Relaxed structures: LuPtBi

The Lu and Bi atoms of LuPtBi were arranged in different patterns on the sites that they share. All patterns used one cell of 12 atoms with 8 of these sites, and the atoms and the lattice relaxed.

LuPtBi (P42/mmc), relaxed in PBEsol (GPAW):
{"group": "P4_2/mmc", "cell": {"a": 4.594, "c": 7.014}, "sites": [["Bi", "2f", 0.5, 0.5, 0.25], ["Lu", "2e", 0, 0, 0.25], ["Pt", "2d", 0, 0.5, 0.5]]}

LuPtBi (P4/nmm), relaxed in PBEsol (GPAW):
{"group": "P4/nmm", "origin": 2, "cell": {"a": 4.759, "c": 6.668}, "sites": [["Bi", "2a", 0.25, 0.75, 0], ["Lu", "2b", 0.25, 0.75, 0.5], ["Pt", "2c", 0.25, 0.25, 0.7222]]}
